Relaxed structures: SnO

The crystal structure of SnO was changed from Cmce (form 1) to Cmc21, P4/nmm, Cmce (form 2) or rocksalt. The composition was held, and the atoms and the lattice relaxed within each structure's symmetry.

SnO (Fm-3m), unstable to distortion according to a learned potential, relaxed in r2SCAN+rVV10 (VASP):
{"group": "Fm-3m", "cell": {"a": 5.06}, "sites": [["O", "4b", 0, 0, 0.5], ["Sn", "4a", 0, 0, 0]]}
